Relaxed structures: TiS2

Sheets with different numbers of (0001) layers were taken from layered TiS2, stacked as in the bulk. Each sheet stands free in vacuum, and its atoms and in-plane lattice relaxed.

A sheet of TiS2 (P-3m1), 1 layer, relaxed in r2SCAN+D3(BJ) (VASP):
3
Lattice="3.4085 0 0 -1.7042 2.9518 0 0 0 15.8533" pbc="T T F"
S 1.704 0.984 6.519
Ti 0 0 7.927
S 0 1.968 9.334

A sheet of TiS2 (P-3m1), 1 layer, relaxed in rev-vdW-DF2 (VASP):
3
Lattice="3.3849 0 0 -1.6925 2.9314 0 0 0 15.8533" pbc="T T F"
S 1.692 0.977 6.5
Ti 0 0 7.927
S 0 1.954 9.353

A sheet of TiS2 (P-3m1), 2 layers, relaxed in r2SCAN+D3(BJ) (VASP):
6
Lattice="3.4051 0 0 -1.7026 2.9489 0 0 0 21.4959" pbc="T T F"
S 1.703 0.983 6.474
Ti 0 0 7.884
S 0 1.966 9.289
S 1.703 0.983 12.207
Ti 0 0 13.612
S 0 1.966 15.022

A sheet of TiS2 (P-3m1), 2 layers, relaxed in rev-vdW-DF2 (VASP):
6
Lattice="3.3838 0 0 -1.6919 2.9305 0 0 0 21.4959" pbc="T T F"
S 1.692 0.977 6.476
Ti 0 0 7.906
S 0 1.954 9.331
S 1.692 0.977 12.164
Ti 0 0 13.59
S 0 1.954 15.02

A sheet of TiS2 (P-3m1), 3 layers, relaxed in r2SCAN+D3(BJ) (VASP):
9
Lattice="3.4045 0 0 -1.7022 2.9484 0 0 0 27.1384" pbc="T T F"
S 1.702 0.983 6.444
Ti 0 0 7.855
S 0 1.966 9.259
S 1.702 0.983 12.164
Ti 0 0 13.569
S 0 1.966 14.975
S 1.702 0.983 17.879
Ti 0 0 19.284
S 0 1.966 20.694

A sheet of TiS2 (P-3m1), 3 layers, relaxed in rev-vdW-DF2 (VASP):
9
Lattice="3.3833 0 0 -1.6917 2.93 0 0 0 27.1384" pbc="T T F"
S 1.692 0.977 6.449
Ti 0 0 7.88
S 0 1.953 9.305
S 1.692 0.977 12.141
Ti 0 0 13.569
S 0 1.953 14.998
S 1.692 0.977 17.833
Ti 0 0 19.259
S 0 1.953 20.689
